Relaxed structures: CdHgZn2Se4

The Zn and Cd atoms of CdHgZn2Se4 were arranged in different patterns on the sites that they share. All patterns used one cell of 16 atoms with 6 of these sites, and the atoms and the lattice relaxed.

CdHgZn2Se4 (P3m1), P3m1 order with 20% unlike pairs, relaxed in PBEsol (VASP):
{"group": "P3m1", "cell": {"a": 4.135, "c": 13.733}, "sites": [["Cd", "1a", 0, 0, 0.7434], ["Hg", "1b", "1/3", "2/3", 0.0136], ["Se", "1a", 0, 0, 0.4372], ["Se", "1a", 0, 0, 0.9341], ["Se", "1b", "1/3", "2/3", 0.205], ["Se", "1b", "1/3", "2/3", 0.6687], ["Zn", "1a", 0, 0, 0.2587], ["Zn", "1b", "1/3", "2/3", 0.4911]]}

CdHgZn2Se4 (P3m1), P3m1 order with 40% unlike pairs, relaxed in PBEsol (VASP):
{"group": "P3m1", "cell": {"a": 4.137, "c": 13.712}, "sites": [["Cd", "1a", 0, 0, 0.4968], ["Hg", "1a", 0, 0, 0.9949], ["Se", "1a", 0, 0, 0.3053], ["Se", "1a", 0, 0, 0.8032], ["Se", "1b", "1/3", "2/3", 0.0739], ["Se", "1b", "1/3", "2/3", 0.5721], ["Zn", "1b", "1/3", "2/3", 0.2519], ["Zn", "1b", "1/3", "2/3", 0.7502]]}

CdHgZn2Se4 (P3m1), P3m1 order with 30% unlike pairs, relaxed in PBEsol (VASP):
{"group": "P3m1", "cell": {"a": 4.136, "c": 27.447}, "sites": [["Cd", "1a", 0, 0, 0.7463], ["Cd", "1b", "1/3", "2/3", 0.1303], ["Hg", "1a", 0, 0, 0.4955], ["Hg", "1a", 0, 0, 0.9952], ["Se", "1a", 0, 0, 0.1678], ["Se", "1a", 0, 0, 0.3997], ["Se", "1a", 0, 0, 0.6506], ["Se", "1a", 0, 0, 0.8994], ["Se", "1b", "1/3", "2/3", 0.0349], ["Se", "1b", "1/3", "2/3", 0.2835], ["Se", "1b", "1/3", "2/3", 0.535], ["Se", "1b", "1/3", "2/3", 0.7839], ["Zn", "1a", 0, 0, 0.2566], ["Zn", "1b", "1/3", "2/3", 0.3728], ["Zn", "1b", "1/3", "2/3", 0.6239], ["Zn", "1b", "1/3", "2/3", 0.8729]]}

CdHgZn2Se4 (P3m1), P3m1 order with 10% unlike pairs, relaxed in PBEsol (VASP):
{"group": "P3m1", "cell": {"a": 4.138, "c": 27.444}, "sites": [["Cd", "1a", 0, 0, 0.8753], ["Cd", "1c", "2/3", "1/3", 0.7422], ["Hg", "1c", "2/3", "1/3", 0.008], ["Hg", "1c", "2/3", "1/3", 0.4914], ["Se", "1a", 0, 0, 0.0472], ["Se", "1a", 0, 0, 0.2794], ["Se", "1a", 0, 0, 0.5308], ["Se", "1a", 0, 0, 0.7798], ["Se", "1c", "2/3", "1/3", 0.1629], ["Se", "1c", "2/3", "1/3", 0.3955], ["Se", "1c", "2/3", "1/3", 0.6464], ["Se", "1c", "2/3", "1/3", 0.9126], ["Zn", "1a", 0, 0, 0.1362], ["Zn", "1a", 0, 0, 0.3688], ["Zn", "1a", 0, 0, 0.6198], ["Zn", "1c", "2/3", "1/3", 0.2522]]}
